Crystal record: Y2TaNbPb2 (P-4m2)

Y2TaNbPb2 was built from Y2TaNbSi2 (P-4m2) by replacing Si by Pb.

The geometry is from r2SCAN (our DFT code, 500 eV cutoff) under symmetry constraints. Values from the hybrid HSE06 (our DFT code), PBEsol (our DFT code) and the machine-learned potential PET-MAD-S 1.6 follow a separate relaxation.

Computing times, on virtual CPUs of a shared AMD EPYC server
Method | k-points | One run
r2SCAN (our DFT code) | 10×10×5 | 66 s on 1 CPU
r2SCAN (VASP) | 10×10×5 | not given
PBEsol (our DFT code) | 10×10×5 | 41 s on 1 CPU
SCAN (VASP) | 10×10×5 | not given
MS1 (VASP) | 10×10×5 | not given
HSE03 (our DFT code) | 8×8×4 | 78 s on 4 CPUs
HSE06 (our DFT code) | 8×8×4 | 66 s on 4 CPUs
PET-MAD-S 1.6 | n/a | under 1 s on 1 CPU
PBEsol+DMFT (w2dynamics) | 8×8×4 | not given
One run is the wall time to compute the 6-atom cell from scratch, at fixed geometry with those k-points, plus any analysis of its bands, orbitals and charges, which differs between methods. DMFT's k-points and times are for primitive cells, which can have fewer atoms, and one run covers its bands and all the iterations of its loop.

r2SCAN: This metal's shear constants change too much with the k-mesh or smearing to give. HSE06 tends to make a metal's bands too wide and its moments too large, so a GGA is often nearer to measurement. The density of states is a broadened average over interpolated bands, and can be 20% or more from the value at the Fermi level itself.

The crystal is tetragonal (P-4m2). Its primitive cell in extended XYZ format, in Å:
6
Lattice="4.2442 0 0 0 4.2442 0 0 0 8.1525" pbc="T T T"
Pb 0 2.122 6.04
Pb 2.122 0 2.112
Y 0 2.122 2.785
Y 2.122 0 5.368
Nb 2.122 2.122 0
Ta 0 0 0

At 0 K, PBEsol finds almost no stiffness against one strain, though HSE06 finds no imaginary vibration at the zone centre.

Property | r2SCAN | HSE06 | PBEsol | PET-MAD-S 1.6
Formation energy (eV/atom) | −0.308 | −0.317 | −0.227 | −0.299
Volume per atom (Å³) | 24.48 | 24.32 | 23.74 | 24.59
Bulk modulus (GPa) | 95 | 96 | n/a | n/a
Density of states at E_F (states/eV per atom) | 0.90 | 0.74 | 0.98 | n/a
Highest phonon at Γ (cm⁻¹) | n/a | 206 | 196 | 187

It has no band gap in r2SCAN. It has none in HSE03 or HSE06 either. Dynamical mean-field theory (PBEsol+DMFT in w2dynamics; U = 3 eV and J = 0.48 eV on Nb d) describes the paramagnet at 600 K. Such results depend on U and J. The paramagnet is a Fermi liquid. It has a mass enhancement of 1.0 and no large unscreened d moment.